Relaxed structures: Al2O3

In Al2O3, one O atom in 24 (site 1 of 2) was replaced by H, Se or Br. All runs used one cell of 40 atoms, in which the atoms and the lattice relaxed.

Se substituting for O (site 1 of 2) in Al2O3 (Pbcn), 1 in 24, relaxed in HSE06:
{"group": "C2", "cell": {"a": 10.257, "b": 9.723, "c": 7.07, "beta": 90.15}, "sites": [["Al", "4c", 0.1057, 0.2502, 0.1142], ["Al", "4c", 0.1061, 0.9986, 0.399], ["Al", "4c", 0.1139, 0.5015, 0.3887], ["Al", "4c", 0.137, 0.7546, 0.1033], ["Al", "4c", 0.1379, 0.248, 0.5983], ["Al", "4c", 0.1393, 0.0066, 0.8858], ["Al", "4c", 0.1419, 0.756, 0.6106], ["Al", "4c", 0.1624, 0.4879, 0.849], ["O", "2a", 0, 0.1025, 0], ["O", "2b", 0, 0.3532, 0.5], ["O", "2b", 0, 0.849, 0.5], ["O", "4c", 0.0725, 0.0707, 0.6501], ["O", "4c", 0.0824, 0.3172, 0.8372], ["O", "4c", 0.0854, 0.5743, 0.636], ["O", "4c", 0.0924, 0.8293, 0.8456], ["O", "4c", 0.1695, 0.9305, 0.1638], ["O", "4c", 0.1697, 0.1768, 0.3487], ["O", "4c", 0.1755, 0.4234, 0.1599], ["O", "4c", 0.1845, 0.6803, 0.3434], ["O", "4c", 0.237, 0.1468, 0.0049], ["O", "4c", 0.2492, 0.8998, 0.4987], ["Se", "2a", 0, 0.5902, 0]]}

Se substituting for O (site 1 of 2) in Al2O3 (Pbcn), 1 in 24, relaxed in PBEsol:
{"group": "C2", "cell": {"a": 10.18, "b": 9.749, "c": 7.133, "beta": 90.16}, "sites": [["Al", "4c", 0.1051, 0.9994, 0.3967], ["Al", "4c", 0.1081, 0.2511, 0.112], ["Al", "4c", 0.1128, 0.5017, 0.3874], ["Al", "4c", 0.1253, 0.7552, 0.108], ["Al", "4c", 0.1387, 0.2476, 0.6011], ["Al", "4c", 0.1407, 0.0056, 0.8867], ["Al", "4c", 0.1417, 0.7564, 0.6111], ["Al", "4c", 0.1639, 0.489, 0.8396], ["O", "2a", 0, 0.1033, 0], ["O", "2b", 0, 0.3519, 0.5], ["O", "2b", 0, 0.85, 0.5], ["O", "4c", 0.0726, 0.0705, 0.6502], ["O", "4c", 0.0802, 0.8274, 0.8457], ["O", "4c", 0.0815, 0.3175, 0.8371], ["O", "4c", 0.0817, 0.5748, 0.6352], ["O", "4c", 0.1675, 0.9317, 0.1606], ["O", "4c", 0.173, 0.1768, 0.3487], ["O", "4c", 0.1823, 0.681, 0.344], ["O", "4c", 0.1832, 0.4213, 0.1659], ["O", "4c", 0.2409, 0.1494, 0.0042], ["O", "4c", 0.25, 0.9011, 0.4932], ["Se", "2a", 0, 0.5796, 0]]}

Se substituting for O (site 1 of 2) in Al2O3 (Pbcn), 1 in 24, relaxed in r2SCAN:
{"group": "C2", "cell": {"a": 10.248, "b": 9.737, "c": 7.094, "beta": 90.13}, "sites": [["Al", "4c", 0.106, 0.9987, 0.3985], ["Al", "4c", 0.1062, 0.2503, 0.114], ["Al", "4c", 0.1141, 0.5014, 0.3889], ["Al", "4c", 0.1345, 0.7548, 0.1042], ["Al", "4c", 0.138, 0.2478, 0.5988], ["Al", "4c", 0.1396, 0.0065, 0.886], ["Al", "4c", 0.1416, 0.7561, 0.6107], ["Al", "4c", 0.1621, 0.488, 0.8477], ["O", "2a", 0, 0.1023, 0], ["O", "2b", 0, 0.3528, 0.5], ["O", "2b", 0, 0.8491, 0.5], ["O", "4c", 0.0726, 0.0707, 0.6501], ["O", "4c", 0.0819, 0.3173, 0.8369], ["O", "4c", 0.085, 0.5743, 0.6359], ["O", "4c", 0.0895, 0.8292, 0.8455], ["O", "4c", 0.1696, 0.9307, 0.1633], ["O", "4c", 0.1703, 0.1768, 0.3487], ["O", "4c", 0.1773, 0.4228, 0.1612], ["O", "4c", 0.1839, 0.6804, 0.3434], ["O", "4c", 0.2376, 0.1479, 0.0043], ["O", "4c", 0.2491, 0.8999, 0.498], ["Se", "2a", 0, 0.5883, 0]]}

Br substituting for O (site 1 of 2) in Al2O3 (Pbcn), 1 in 24, spin-polarized, relaxed in HSE06:
{"group": "C2", "cell": {"a": 10.377, "b": 9.684, "c": 7.101, "beta": 91.78}, "sites": [["Al", "4c", 0.1001, 0.003, 0.3976], ["Al", "4c", 0.1154, 0.4975, 0.3904], ["Al", "4c", 0.1193, 0.2598, 0.0776], ["Al", "4c", 0.1313, 0.7544, 0.1071], ["Al", "4c", 0.1344, 0.0015, 0.8879], ["Al", "4c", 0.1406, 0.7565, 0.6071], ["Al", "4c", 0.1459, 0.2482, 0.5965], ["Al", "4c", 0.1873, 0.5011, 0.8205], ["Br", "2a", 0, 0.5625, 0], ["O", "2a", 0, 0.1115, 0], ["O", "2b", 0, 0.349, 0.5], ["O", "2b", 0, 0.8527, 0.5], ["O", "4c", 0.0745, 0.0734, 0.6518], ["O", "4c", 0.0831, 0.5755, 0.6367], ["O", "4c", 0.0843, 0.8183, 0.8505], ["O", "4c", 0.1411, 0.3243, 0.8262], ["O", "4c", 0.1456, 0.9375, 0.1615], ["O", "4c", 0.1717, 0.6774, 0.341], ["O", "4c", 0.18, 0.1733, 0.3524], ["O", "4c", 0.1894, 0.4208, 0.1732], ["O", "4c", 0.2455, 0.9023, 0.4906], ["O", "4c", 0.2471, 0.1374, 0.0104]]}

Br substituting for O (site 1 of 2) in Al2O3 (Pbcn), 1 in 24, spin-polarized, relaxed in PBEsol:
{"group": "C2", "cell": {"a": 10.321, "b": 9.774, "c": 7.129, "beta": 90.8}, "sites": [["Al", "4c", 0.1025, 0.0028, 0.3973], ["Al", "4c", 0.1146, 0.4981, 0.391], ["Al", "4c", 0.1202, 0.7566, 0.1116], ["Al", "4c", 0.122, 0.2529, 0.0991], ["Al", "4c", 0.1367, 0.0026, 0.8867], ["Al", "4c", 0.1403, 0.7554, 0.6055], ["Al", "4c", 0.1411, 0.2491, 0.6041], ["Al", "4c", 0.1793, 0.4956, 0.8273], ["Br", "2a", 0, 0.5637, 0], ["O", "2a", 0, 0.115, 0], ["O", "2b", 0, 0.3502, 0.5], ["O", "2b", 0, 0.8529, 0.5], ["O", "4c", 0.0739, 0.072, 0.6513], ["O", "4c", 0.075, 0.8184, 0.8493], ["O", "4c", 0.0806, 0.5754, 0.6384], ["O", "4c", 0.1114, 0.3236, 0.8385], ["O", "4c", 0.1534, 0.9366, 0.1579], ["O", "4c", 0.1751, 0.6797, 0.3423], ["O", "4c", 0.178, 0.1762, 0.3504], ["O", "4c", 0.191, 0.4207, 0.1721], ["O", "4c", 0.2484, 0.9023, 0.486], ["O", "4c", 0.2492, 0.6413, 0.9915]]}

Br substituting for O (site 1 of 2) in Al2O3 (Pbcn), 1 in 24, spin-polarized, relaxed in r2SCAN:
{"group": "C2", "cell": {"a": 10.389, "b": 9.705, "c": 7.114, "beta": 91.74}, "sites": [["Al", "4c", 0.1003, 0.0031, 0.3973], ["Al", "4c", 0.1158, 0.4974, 0.3906], ["Al", "4c", 0.1195, 0.2595, 0.0776], ["Al", "4c", 0.1296, 0.7547, 0.1078], ["Al", "4c", 0.1345, 0.0015, 0.8878], ["Al", "4c", 0.1405, 0.7564, 0.6069], ["Al", "4c", 0.1456, 0.2482, 0.5967], ["Al", "4c", 0.1865, 0.5008, 0.8218], ["Br", "2a", 0, 0.5618, 0], ["O", "2a", 0, 0.1109, 0], ["O", "2b", 0, 0.3491, 0.5], ["O", "2b", 0, 0.8527, 0.5], ["O", "4c", 0.0745, 0.0733, 0.6518], ["O", "4c", 0.0827, 0.8182, 0.8504], ["O", "4c", 0.0833, 0.5755, 0.6368], ["O", "4c", 0.14, 0.3244, 0.826], ["O", "4c", 0.1463, 0.9377, 0.1613], ["O", "4c", 0.1717, 0.6774, 0.3411], ["O", "4c", 0.1795, 0.1738, 0.3524], ["O", "4c", 0.1906, 0.4205, 0.1729], ["O", "4c", 0.2454, 0.9022, 0.4907], ["O", "4c", 0.2476, 0.1381, 0.0101]]}
